Crystal record: BaCdGa2Al (I-4m2)

BaCdGa2Al was modelled from BaZnGa2Al (I-4m2) by replacing Zn by Cd.

The geometry is from r2SCAN (our DFT code, 500 eV cutoff) under symmetry constraints. Values from the hybrid HSE06 (our DFT code), PBEsol (our DFT code) and the machine-learned potential PET-MAD-S 1.6 follow a separate relaxation.

Computing times, on virtual CPUs of a shared AMD EPYC server
Method | k-points | One run
r2SCAN (our DFT code) | 8×8×8 | 47 s on 1 CPU
PBEsol (our DFT code) | 8×8×8 | 31 s on 1 CPU
MS2 (GPAW) | 8×8×8 | not given
HSE06 (our DFT code) | 7×7×7 | 46 s on 4 CPUs
PET-MAD-S 1.6 | n/a | under 1 s on 1 CPU
One run is the wall time to compute the 5-atom cell from scratch, at fixed geometry with those k-points, plus any analysis of its bands, orbitals and charges, which differs between methods.

HSE06 tends to make a metal's bands too wide and its moments too large, so a GGA is often nearer to measurement. The density of states is a broadened average over interpolated bands, and can be 20% or more from the value at the Fermi level itself.

Tetragonal, I-4m2 (No. 119), with a = 4.555 Å, c = 11.408 Å
Al 2d (1/2, 0, 1/4)
Cd 2c (0, 1/2, 1/4)
Ga 4e (0, 0, 0.3853)
Ba 2a (0, 0, 0)

Property | r2SCAN | HSE06 | PBEsol | PET-MAD-S 1.6
Formation energy (eV/atom) | −0.424 | −0.402 | −0.397 | −0.435
Volume per atom (Å³) | 23.67 | 23.85 | 22.88 | 23.66
Bulk modulus (GPa) | n/a | 51 | 55 | 50
Density of states at E_F (states/eV per atom) | 0.30 | 0.26 | 0.30 | n/a
Shear modulus (GPa) | n/a | 40 | 38 | 35
Debye temperature from elasticity (K) | n/a | 299 | 290 | 281
Highest phonon at Γ (cm⁻¹) | 229 | 225 | 225 | 228

It has no band gap in r2SCAN. It has none in HSE06 either.

At 0 K, r2SCAN finds no imaginary vibration at the zone centre.